Relaxed structures: In4AlGaAs6

One point defect at a time was put into In4AlGaAs6: As vacancy (site 3 of 4); In vacancy (site 2 of 2). The perfect cell has 36 atoms. Its lattice was held, and the atoms relaxed.

A neutral As vacancy (site 3 of 4) in In4AlGaAs6 (Cm), 36-atom cell, relaxed in r2SCAN:
35
Lattice="6.3105 -6.3163 2.9849 6.3105 6.3163 2.9849 -0.0002 0 11.9399" pbc="T T T"
Ga 2.112 0.363 1.242
As 6.051 -2.018 2.978
As 2.119 2.044 2.961
In 3.587 -2.186 4.258
In 8.263 -2.037 4.459
In 4.291 2.049 4.515
In 8.553 2.285 4.732
As 4.15 -0.117 6.032
As 4.45 4.273 5.958
As 8.426 -0.014 6.147
As 12.601 0.003 6.087
Ga 6.279 -0.061 7.428
Al 2.104 0.008 7.449
In 6.743 4.245 7.45
In 6.249 -4.24 7.453
Al 10.522 -0.054 7.527
As 2.092 -2.034 8.841
As 6.321 1.979 8.832
As 10.466 2.013 8.834
As 6.375 -2.027 8.893
As 2.121 2.005 8.88
In 4.213 -2.109 10.416
In 8.55 -2.09 10.436
In 4.233 2.123 10.418
In 8.399 1.992 10.457
As 8.395 -0.054 12.13
As 4.252 0.002 12.072
As 12.608 -0.002 12.093
In 6.305 -4.17 13.401
In 6.325 4.187 13.444
Al 6.318 -0.005 13.535
Ga 10.502 -0.028 13.456
As 10.464 -2.02 14.901
As 10.497 2.004 14.856
As 6.444 2.022 14.953

A neutral As vacancy (site 3 of 4) in In4AlGaAs6 (Cm), 36-atom cell, relaxed in PBEsol:
35
Lattice="6.2954 -6.2989 2.9755 6.2954 6.2989 2.9755 -0.0001 0 11.9023" pbc="T T T"
Ga 2.107 0.334 1.261
As 6.03 -2.018 2.975
As 2.115 2.047 2.958
In 3.567 -2.182 4.222
In 8.24 -2.033 4.443
In 4.283 2.041 4.498
In 8.539 2.299 4.743
As 4.445 4.254 5.942
As 4.14 -0.131 5.996
As 8.4 -0.008 6.124
As 12.569 0.002 6.065
In 6.233 -4.221 7.427
Ga 6.259 -0.061 7.4
Al 2.099 0.005 7.413
In 6.732 4.235 7.413
Al 10.494 -0.056 7.501
As 2.086 -2.033 8.811
As 6.301 1.98 8.798
As 10.439 2.019 8.798
As 6.362 -2.02 8.871
As 2.117 1.999 8.852
In 4.204 -2.103 10.386
In 8.535 -2.086 10.403
In 8.378 1.986 10.418
In 4.219 2.116 10.391
As 4.247 0.001 12.036
As 12.572 -0.002 12.044
As 8.378 -0.053 12.088
In 6.293 -4.16 13.361
Ga 10.475 -0.028 13.414
In 6.31 4.175 13.404
Al 6.309 -0.003 13.497
As 10.465 2.001 14.819
As 10.439 -2.016 14.859
As 6.446 2.025 14.922

A neutral In vacancy (site 2 of 2) in In4AlGaAs6 (Cm), 36-atom cell, relaxed in r2SCAN:
35
Lattice="6.3105 -6.3163 2.9849 6.3105 6.3163 2.9849 -0.0002 0 11.9399" pbc="T T T"
Ga 2.11 0.064 1.528
As 2.181 -2.001 2.916
As 6.307 -6.309 3.132
In 4.386 -2.076 4.429
In 4.133 2.05 4.424
In 8.401 2.028 4.498
As 8.406 -4.122 5.754
As 8.391 -0.077 6.089
As 4.203 -0.024 6.108
In 6.373 -4.257 7.409
Ga 6.316 -0.027 7.447
Al 10.496 -0.018 7.442
In 6.343 4.235 7.443
Al 2.095 -0.021 7.459
As 2.023 -2.016 8.893
As 6.279 -2.037 8.882
As 10.534 -2.035 8.857
As 2.107 1.989 8.87
As 6.303 2.015 8.878
As 10.526 2.018 8.853
As 6.301 6.299 9.102
In 8.423 -2.084 10.44
In 8.423 2.09 10.435
In 4.157 -2.077 10.462
In 4.185 2.125 10.499
As 4.217 -0.003 12.107
As 8.425 0.013 12.069
In 6.152 4.246 13.426
In 6.339 -4.167 13.489
Al 6.346 -0.045 13.469
Ga 10.499 -0.043 13.471
As 6.295 2.008 14.841
As 10.235 -2 14.946
As 10.526 2.01 14.869
As 6.635 -1.992 14.959

A neutral In vacancy (site 2 of 2) in In4AlGaAs6 (Cm), 36-atom cell, relaxed in PBEsol:
35
Lattice="6.2954 -6.2989 2.9755 6.2954 6.2989 2.9755 -0.0001 0 11.9023" pbc="T T T"
Ga 2.106 0.08 1.531
As 2.184 -1.99 2.908
As 6.294 -6.292 3.118
In 4.393 -2.07 4.404
In 4.098 2.047 4.391
In 8.38 2.015 4.507
As 8.381 -4.028 5.669
As 8.361 -0.174 5.989
As 4.193 -0.019 6.076
In 6.375 -4.248 7.365
Al 2.09 -0.02 7.43
Ga 6.319 -0.023 7.401
Al 10.448 -0.025 7.389
In 6.332 4.223 7.42
As 6.258 -2.034 8.844
As 10.507 -2.034 8.824
As 10.502 2.009 8.812
As 2.109 1.989 8.857
As 6.287 2.006 8.85
In 4.143 -2.071 10.43
In 8.4 -2.079 10.406
In 8.407 2.084 10.4
In 4.187 2.139 10.488
As 8.303 4.284 11.846
As 8.411 0.012 12.037
As 12.572 -0.012 12.048
As 4.214 -0.003 12.079
Al 6.34 -0.065 13.449
In 6.114 4.232 13.373
In 6.329 -4.135 13.466
Ga 10.476 -0.059 13.452
As 6.279 2.007 14.801
As 10.503 2.009 14.838
As 6.707 -1.991 14.983
As 10.126 -1.995 14.962
